Sc2RuAlO6 (R-3)

Sc2RuAlO6 was built from Bi2RuFeO6 (R3; itself made from BiFeO3 by substitution) by replacing Fe by Al, then replacing Bi by Sc.

How was it computed?
r2SCAN: meta-GGA DFT (VASP), gave the structure
HSE06: hybrid DFT (VASP), at the r2SCAN geometry
PBEsol: plane-wave DFT (VASP), relaxed for itself
MACE-MPA-0: machine-learned potential, relaxed for itself

Computing times, on virtual CPUs of a shared Intel Xeon server
Method | k-points | One run
r2SCAN (VASP) | 8×8×8 | 3 min on 12 CPUs
PBEsol (VASP) | 8×8×8 | 3 min on 4 CPUs
rSCAN (VASP) | 8×8×8 | 3.9 min on 6 CPUs
HSE06 (VASP) | 4×4×4 | 14 min on 16 CPUs
MACE-MPA-0 | n/a | under 1 s on 1 CPU
One run is the wall time to compute the 10-atom cell from scratch, at fixed geometry with those k-points, plus any analysis of its bands, orbitals and charges, which differs between methods.

The density of states is a broadened average over interpolated bands, and can be 20% or more from the value at the Fermi level itself. The spins were started parallel, and another order may lie lower.

Where are the atoms?
The crystal is trigonal (R-3). Its primitive cell in POSCAR format:
Sc2RuAlO6
1.0
2.6269 -1.5166 4.4418
0 3.0333 4.4418
-2.6269 -1.5166 4.4418
O Al Ru Sc
6 1 1 2
Direct
0.0995 0.8575 0.4287
0.8575 0.4287 0.0995
0.4287 0.0995 0.8575
0.5733 0.002 0.3313
0.002 0.3313 0.5733
0.3313 0.5733 0.002
0.2154 0.2154 0.2154
0.7154 0.7154 0.7154
0.4278 0.4278 0.4278
0.0029 0.0029 0.0029

What is known of its stability?
At 0 K, MACE-MPA-0 finds no imaginary vibration in a supercell of 80 atoms.

What does the calculation predict?
Property | r2SCAN | HSE06 | PBEsol | MACE-MPA-0
Band gap (eV) | 0.59 | 2.17 | 0.00 | n/a
Formation energy (eV/atom) | −2.913 | n/a | −2.698 | −2.738
Spin moment per atom (μB) | 0.10 | 0.10 | 0.10 | n/a
Volume per atom (Å³) | 10.62 | n/a | 10.47 | 10.73
Bulk modulus (GPa) | n/a | n/a | n/a | 160
Density of states at E_F (states/eV per atom) | n/a | n/a | 0.57 | n/a

In r2SCAN the valence edge is mainly Ru d and O p; the conduction edge is mainly Ru d.